Hf2ZrNi (P4/mmm)

Hf2ZrNi was built from Hf2ZrRh (P4/mmm) by replacing Rh by Ni.

Our DFT code relaxed the cell in r2SCAN, with our DFT code's soft PAW datasets, plane waves to 500 eV, Gaussian smearing of 0.1 eV. A copy was also relaxed with PBEsol (our DFT code).

Computing times, on virtual CPUs of a shared AMD EPYC server
Method | k-points | One run
r2SCAN (our DFT code) | 11×11×5 | 33 s on 1 CPU
PBEsol (our DFT code) | 11×11×5 | 21 s on 1 CPU
rMGGAC (VASP) | 11×11×5 | not given
rSCAN (VASP) | 11×11×5 | not given
HSE06 (our DFT code) | 9×9×4 | 50 s on 4 CPUs
PBEsol+DMFT (w2dynamics) | 16×16×8 | not given
One run is the wall time to compute the 4-atom cell from scratch, at fixed geometry with those k-points, plus any analysis of its bands, orbitals and charges, which differs between methods. DMFT's k-points and times are for primitive cells, which can have fewer atoms, and one run covers its bands and all the iterations of its loop.

The properties listed below are for a state with no moment on Ni. The plasma energy is the unscreened one, from the bands' slopes on the Fermi surface, which was sampled on a fine grid of its own, and not on the k-mesh. It is not the plasmon's energy, which is shifted by transitions between bands. Among metals that have been measured, Drude fits to optical data mostly come within 10% of such values for simple and noble metals. They are up to about 40% lower for transition metals and their compounds, and lower still for strongly correlated ones. The mean over directions is a root mean square. Spin-orbit coupling can matter with Hf: in tests on metals with 5d elements, it lowered the plasma energy by 5% typically and 17% at most. The resistivity is only the part that phonons cause in a perfect, ordered crystal, by the Boltzmann equation with harmonic phonons and no thermal expansion. In tests, half of 74 compounds measured 1.1 to 2 times r2SCAN's value, or 1.2 to 2.1 times PBEsol's, in part from their defects. A quarter measured more, carbides often several times as much, and a few about a third less than was computed. Spin-orbit coupling is left out, and can matter with Hf: in tests with Ta, W, Re, Ir and Pt, leaving it out put the resistivity 4 to 36% low. With a mean free path under about 3 nm a real metal's resistivity begins to saturate. That is left out, and may be why PBEsol puts titanium's and vanadium's about 25% high. Vanadium's is 60% high in r2SCAN, which makes its coupling too strong. The mean over directions is the inverse of the mean conductivity, and is near a polycrystal's value.

The crystal is tetragonal (P4/mmm). Its primitive cell in extended XYZ format, in Å:
4
Lattice="3.1906 0 0 0 3.1906 0 0 0 7.4802" pbc="T T T"
Zr 1.595 1.595 0
Ni 1.595 1.595 3.74
Hf 0 0 2.166
Hf 0 0 5.314

Property | r2SCAN | PBEsol
Formation energy (eV/atom) | −0.191 | −0.229
Volume per atom (Å³) | 19.04 | 18.48
Resistivity from phonons at 300 K (mean over directions), in μΩ cm | 48.6 | 34.6
Drude plasma energy (mean over directions), in eV | 4.04 | 4.21

It has no band gap in r2SCAN. It has none in HSE06 either. Dynamical mean-field theory (PBEsol+DMFT in w2dynamics; U = 8.5 eV and J = 0.93 eV on Ni d) describes the paramagnet at 600 K. Such results depend on U and J. The paramagnet is a Fermi liquid. It has a mass enhancement of 1.1 and no large unscreened d moment.

At 0 K, r2SCAN finds no imaginary vibration in a supercell of 128 atoms, though the machine-learned potential SevenNet-0 finds it unstable, with imaginary vibration in a supercell of 64 atoms (down to 66i cm⁻¹).